Relaxed structures: Pt

The amount of Ni in Pt was varied, by putting it in place of one Pt atom in cells of 27, 16 and 8 atoms. In each cell the atoms and the lattice relaxed.

Ni substituting for Pt in Pt (Fm-3m), 3.7% Ni, relaxed in r2SCAN (VASP):
{"group": "Fm-3m", "cell": {"a": 11.792}, "sites": [["Ni", "4a", 0, 0, 0], ["Pt", "24e", 0, 0, 0.3329], ["Pt", "32f", 0.1667, 0.1667, 0.3333], ["Pt", "48h", 0, 0.1644, 0.1644]]}

Ni substituting for Pt in Pt (Fm-3m), 3.7% Ni, relaxed in PBEsol (VASP):
{"group": "Fm-3m", "cell": {"a": 11.712}, "sites": [["Ni", "4a", 0, 0, 0], ["Pt", "24e", 0, 0, 0.3329], ["Pt", "32f", 0.1667, 0.1667, 0.3333], ["Pt", "48h", 0, 0.1646, 0.1646]]}

Ni substituting for Pt in Pt (Fm-3m), 6.25% Ni, relaxed in r2SCAN (VASP):
{"group": "Im-3m", "cell": {"a": 7.842}, "sites": [["Ni", "2a", 0, 0, 0], ["Pt", "6b", 0, 0, 0.5], ["Pt", "24h", 0, 0.2474, 0.2474]]}

Ni substituting for Pt in Pt (Fm-3m), 6.25% Ni, relaxed in PBEsol (VASP):
{"group": "Im-3m", "cell": {"a": 7.789}, "sites": [["Ni", "2a", 0, 0, 0], ["Pt", "6b", 0, 0, 0.5], ["Pt", "24h", 0, 0.2476, 0.2476]]}

Ni substituting for Pt in Pt (Fm-3m), 12.5% Ni, spin-polarized, relaxed in r2SCAN (VASP):
{"group": "Fm-3m", "cell": {"a": 7.809}, "sites": [["Ni", "4a", 0, 0, 0], ["Pt", "4b", 0, 0, 0.5], ["Pt", "24d", 0, 0.25, 0.25]]}

Ni substituting for Pt in Pt (Fm-3m), 12.5% Ni, spin-polarized, relaxed in PBEsol (VASP):
{"group": "Fm-3m", "cell": {"a": 7.75}, "sites": [["Ni", "4a", 0, 0, 0], ["Pt", "4b", 0, 0, 0.5], ["Pt", "24d", 0, 0.25, 0.25]]}
